Relaxed structures: SiC

A uniaxial stress strained SiC along [0001]. Positive strain is tensile. The atoms and the rest of the lattice relaxed, so that the only stress is the imposed one.

SiC (P63mc), -1% uniaxial strain along [0001], relaxed in PBE (VASP):
{"group": "P6_3mc", "cell": {"a": 3.094, "c": 5.023}, "sites": [["C", "2b", "1/3", "2/3", 0.876], ["Si", "2b", "1/3", "2/3", 0.499]]}

SiC (P63mc), -0.5% uniaxial strain along [0001], relaxed in PBE (VASP):
{"group": "P6_3mc", "cell": {"a": 3.093, "c": 5.049}, "sites": [["C", "2b", "1/3", "2/3", 0.8757], ["Si", "2b", "1/3", "2/3", 0.4993]]}

SiC (P63mc), +0.5% uniaxial strain along [0001], relaxed in PBE (VASP):
{"group": "P6_3mc", "cell": {"a": 3.09, "c": 5.099}, "sites": [["C", "2b", "1/3", "2/3", 0.8752], ["Si", "2b", "1/3", "2/3", 0.4998]]}

SiC (P63mc), +1% uniaxial strain along [0001], other dimensions held, relaxed in PBE (VASP):
{"group": "P6_3mc", "cell": {"a": 3.092, "c": 5.125}, "sites": [["C", "2b", "1/3", "2/3", 0.875], ["Si", "2b", "1/3", "2/3", 0.5]]}
